Monoclinic Au4In3Sb from first principles

This crystal was modelled from AuSn (P21/m) by replacing Sn by Sb, then replacing 75% of the Sb by In in an ordered pattern.

Structure relaxed by PBEsol in the program VASP. Relaxed separately: the machine-learned potential PET-OMat-S.

Computing times, on virtual CPUs of a shared AMD EPYC server
Method | k-points | One run
PBEsol (VASP) | 7×7×7 | 3.8 min on 2 CPUs
r2SCAN (VASP) | 7×7×7 | 4.2 min on 6 CPUs
TM (VASP) | 7×7×7 | 3.7 min on 6 CPUs
RPA@r2SCAN (VASP) | n/a | 5.2 h on 16 CPUs
PET-OMat-S | n/a | under 1 s on 1 CPU
One run is the wall time to compute the 8-atom cell from scratch, at fixed geometry with those k-points, plus any analysis of its bands, orbitals and charges, which differs between methods. The RPA's time for a cell covers about twenty starts of its program, on the primitive cell and several k-meshes, which count as one run.

The density of states is a broadened average over interpolated bands, and can be 20% or more from the value at the Fermi level itself.

The crystal is monoclinic (Cm). Its primitive cell in fractional coordinates:
a, b, c = 5.593, 5.593, 6.011 Å; α, β, γ = 108.44°, 108.44°, 87.62°
In 0.3235 0.0608 0.7069
In 0.8108 0.5735 0.7069
In 0.1852 0.4352 0.294
Sb 0.6806 0.9306 0.2943
Au 0.141 0.8947 0.1863
Au 0.6447 0.391 0.1863
Au 0.3488 0.5988 0.8095
Au 0.8654 0.1154 0.8158

Property | Method and value
Formation energy (eV/atom) | PBEsol gives −0.183, PET-OMat-S gives −0.186
Volume per atom (Å³) | PBEsol gives 21.10, PET-OMat-S gives 22.57
Bulk modulus (GPa) | PET-OMat-S gives 67
Density of states within 0.4 eV of E_F (states/eV per atom) | PBEsol gives 0.34

It has no band gap in PBEsol.

At 0 K, PET-OMat-S finds no imaginary vibration in a supercell of 64 atoms. The RPA's numerical error is about 5 meV per atom in a crystal with a clear gap and 15 in one without, or at times three times that, so it doesn't resolve smaller differences. In RPA@r2SCAN (VASP), at the PBEsol geometry and so with some strain energy, this crystal's formation energy from the elements is −0.157 eV/atom.